Trigonal Ga3SbPAs from first principles

This crystal was derived from In3P2As (P3m1; itself made from InP by substitution) by replacing 50% of the P by Sb in an ordered pattern, then replacing In by Ga.

Method
The geometry is from PBE (VASP, 450 eV cutoff) under symmetry constraints. Values from the machine-learned potential PET-OMAD-S+D3(BJ) follow a separate relaxation.

Computing times, on virtual CPUs of a shared server
Method | k-points | One run
PBE (VASP) | 7×7×3 | not given
SCAN (GPAW) | 7×7×3 | 1.8 min on 2 CPUs
PET-OMAD-S+D3(BJ) | n/a | under 1 s on 1 CPU
One run is the wall time to compute the 6-atom cell from scratch, at fixed geometry with those k-points, plus any analysis of its bands, orbitals and charges, which differs between methods.

The formation energy's elemental references include orthorhombic P.

Structure
The crystal is trigonal (P3m1). Its primitive cell in extended XYZ format, in Å:
6
Lattice="4.12 0 0 -2.06 3.5681 0 0 0 10.1123" pbc="T T T"
Sb 2.06 1.189 4.195
P 0 2.379 0.778
As 0 0 7.682
Ga 0 0 0.067
Ga 2.06 1.189 6.874
Ga 0 2.379 3.155

Stability
At 0 K, PET-OMAD-S+D3(BJ) finds no imaginary vibration in a supercell of 24 atoms.

Properties
Property | Method and value
Formation energy (eV/atom) | PBE gives −0.253, PET-OMAD-S+D3(BJ) gives −0.191
Volume per atom (Å³) | PBE gives 24.78, PET-OMAD-S+D3(BJ) gives 22.85
Bulk modulus (GPa) | PBE gives 57, PET-OMAD-S+D3(BJ) gives 66

It has no band gap in PBE.